Relaxed structures: PdAu2Zn2

Hydrostatic pressure was applied to PdAu2Zn2. The atoms and the lattice relaxed at each pressure.

PdAu2Zn2 (R-3m), relaxed in MS0 (VASP):
{"group": "R-3m", "cell": {"a": 4.282, "c": 14.174}, "sites": [["Au", "6c", 0, 0, 0.2121], ["Pd", "3a", 0, 0, 0], ["Zn", "6c", 0, 0, 0.3993]]}

PdAu2Zn2 (R-3m), relaxed in HSE06 (our DFT code):
{"group": "R-3m", "cell": {"a": 4.335, "c": 14.418}, "sites": [["Au", "6c", 0, 0, 0.2113], ["Pd", "3a", 0, 0, 0], ["Zn", "6c", 0, 0, 0.3974]]}

PdAu2Zn2 (R-3m), at 1.5 GPa, relaxed in r2SCAN (our DFT code):
{"group": "R-3m", "cell": {"a": 4.299, "c": 14.332}, "sites": [["Au", "6c", 0, 0, 0.2126], ["Pd", "3a", 0, 0, 0], ["Zn", "6c", 0, 0, 0.3978]]}

PdAu2Zn2 (R-3m), at 1.5 GPa, relaxed in PBEsol (our DFT code):
{"group": "R-3m", "cell": {"a": 4.284, "c": 14.116}, "sites": [["Au", "6c", 0, 0, 0.2121], ["Pd", "3a", 0, 0, 0], ["Zn", "6c", 0, 0, 0.3989]]}

PdAu2Zn2 (R-3m), at 1.5 GPa, relaxed in MS0 (VASP):
{"group": "R-3m", "cell": {"a": 4.269, "c": 14.123}, "sites": [["Au", "6c", 0, 0, 0.2119], ["Pd", "3a", 0, 0, 0], ["Zn", "6c", 0, 0, 0.399]]}

PdAu2Zn2 (R-3m), at 1.5 GPa, relaxed in HSE06 (our DFT code):
{"group": "R-3m", "cell": {"a": 4.323, "c": 14.34}, "sites": [["Au", "6c", 0, 0, 0.2112], ["Pd", "3a", 0, 0, 0], ["Zn", "6c", 0, 0, 0.3977]]}

PdAu2Zn2 (R-3m), at 3 GPa, relaxed in r2SCAN (our DFT code):
{"group": "R-3m", "cell": {"a": 4.289, "c": 14.254}, "sites": [["Au", "6c", 0, 0, 0.2126], ["Pd", "3a", 0, 0, 0], ["Zn", "6c", 0, 0, 0.3981]]}

PdAu2Zn2 (R-3m), at 3 GPa, relaxed in PBEsol (our DFT code):
{"group": "R-3m", "cell": {"a": 4.276, "c": 14.041}, "sites": [["Au", "6c", 0, 0, 0.2121], ["Pd", "3a", 0, 0, 0], ["Zn", "6c", 0, 0, 0.3992]]}

PdAu2Zn2 (R-3m), at 3 GPa, relaxed in MS0 (VASP):
{"group": "R-3m", "cell": {"a": 4.257, "c": 14.076}, "sites": [["Au", "6c", 0, 0, 0.2119], ["Pd", "3a", 0, 0, 0], ["Zn", "6c", 0, 0, 0.3991]]}

PdAu2Zn2 (R-3m), at 3 GPa, relaxed in HSE06 (our DFT code):
{"group": "R-3m", "cell": {"a": 4.311, "c": 14.264}, "sites": [["Au", "6c", 0, 0, 0.2112], ["Pd", "3a", 0, 0, 0], ["Zn", "6c", 0, 0, 0.398]]}

PdAu2Zn2 (R-3m), at 4.5 GPa, relaxed in r2SCAN (our DFT code):
{"group": "R-3m", "cell": {"a": 4.28, "c": 14.182}, "sites": [["Au", "6c", 0, 0, 0.2125], ["Pd", "3a", 0, 0, 0], ["Zn", "6c", 0, 0, 0.3984]]}

PdAu2Zn2 (R-3m), at 4.5 GPa, relaxed in PBEsol (our DFT code):
{"group": "R-3m", "cell": {"a": 4.268, "c": 13.967}, "sites": [["Au", "6c", 0, 0, 0.2122], ["Pd", "3a", 0, 0, 0], ["Zn", "6c", 0, 0, 0.3996]]}

PdAu2Zn2 (R-3m), at 4.5 GPa, relaxed in MS0 (VASP):
{"group": "R-3m", "cell": {"a": 4.247, "c": 14.026}, "sites": [["Au", "6c", 0, 0, 0.2119], ["Pd", "3a", 0, 0, 0], ["Zn", "6c", 0, 0, 0.3991]]}

PdAu2Zn2 (R-3m), at 4.5 GPa, relaxed in HSE06 (our DFT code):
{"group": "R-3m", "cell": {"a": 4.301, "c": 14.192}, "sites": [["Au", "6c", 0, 0, 0.2113], ["Pd", "3a", 0, 0, 0], ["Zn", "6c", 0, 0, 0.3983]]}

PdAu2Zn2 (R-3m), at 6 GPa, relaxed in r2SCAN (our DFT code):
{"group": "R-3m", "cell": {"a": 4.271, "c": 14.112}, "sites": [["Au", "6c", 0, 0, 0.2125], ["Pd", "3a", 0, 0, 0], ["Zn", "6c", 0, 0, 0.3988]]}

PdAu2Zn2 (R-3m), at 6 GPa, relaxed in PBEsol (our DFT code):
{"group": "R-3m", "cell": {"a": 4.26, "c": 13.899}, "sites": [["Au", "6c", 0, 0, 0.2122], ["Pd", "3a", 0, 0, 0], ["Zn", "6c", 0, 0, 0.3999]]}

PdAu2Zn2 (R-3m), at 6 GPa, relaxed in MS0 (VASP):
{"group": "R-3m", "cell": {"a": 4.237, "c": 13.97}, "sites": [["Au", "6c", 0, 0, 0.212], ["Pd", "3a", 0, 0, 0], ["Zn", "6c", 0, 0, 0.3998]]}

PdAu2Zn2 (R-3m), at 6 GPa, relaxed in HSE06 (our DFT code):
{"group": "R-3m", "cell": {"a": 4.291, "c": 14.121}, "sites": [["Au", "6c", 0, 0, 0.2113], ["Pd", "3a", 0, 0, 0], ["Zn", "6c", 0, 0, 0.3986]]}
